Computed properties of GaSc3InN5 (Imm2)

This crystal was modelled from YSc3InN5 (Imm2; itself made from ScN by substitution) by replacing Y by Ga.

How was it computed?
HSE06: hybrid DFT (our DFT code), gave the structure
r2SCAN: meta-GGA DFT (our DFT code), relaxed for itself
PET-OMAD-S: machine-learned potential, relaxed for itself

Computing times, on virtual CPUs of a shared AMD EPYC server
Method | k-points | One run
HSE06 (our DFT code) | 8×8×8 | 60 s on 8 CPUs
r2SCAN (our DFT code) | 8×8×8 | 2 min on 1 CPU
MGGAC (VASP) | 8×8×8 | not given
DD-r2SCANH+SOC (our DFT code) | 5×5×5 | 2.6 min on 8 CPUs
PET-OMAD-S | n/a | under 1 s on 1 CPU
One run is the wall time to compute the 10-atom cell from scratch, at fixed geometry with those k-points, plus any analysis of its bands, orbitals and charges, which differs between methods. One run of DD-r2SCANH+SOC (our DFT code) leaves out the run for its permittivity.

Where are the atoms?
{"space_group": "Imm2 (No. 44)", "abc_angstrom": [3.166, 4.508, 15.666], "angles": [90, 90, 90], "sites": [["N", "2b", 0, 0.5, 0.0039], ["N", "2b", 0.5, 0, 0.0972], ["N", "2b", 0, 0.5, 0.1932], ["N", "2b", 0.5, 0, 0.3054], ["N", "2b", 0, 0.5, 0.3986], ["Sc", "2a", 0, 0, 0.0032], ["Sc", "2a", 0, 0, 0.7993], ["Sc", "2a", 0, 0, 0.4022], ["Ga", "2a", 0, 0, 0.5978], ["In", "2a", 0, 0, 0.1992]]}

What does the calculation predict?
Property | Method and value
Band gap (eV) | HSE06 gives 2.26, r2SCAN gives 1.55
Formation energy (eV/atom) | HSE06 gives −1.172, r2SCAN gives −1.290, PET-OMAD-S gives −1.217
Volume per atom (Å³) | HSE06 gives 11.18, r2SCAN gives 11.27, PET-OMAD-S gives 11.12
Bulk modulus (GPa) | PET-OMAD-S gives 198
Shear modulus (GPa) | PET-OMAD-S gives 109

What is known of its stability?
At 0 K, PBEsol in our DFT code finds no imaginary vibration at the zone centre, though r2SCAN finds it unstable, with imaginary vibration at the zone centre (down to 76i cm⁻¹).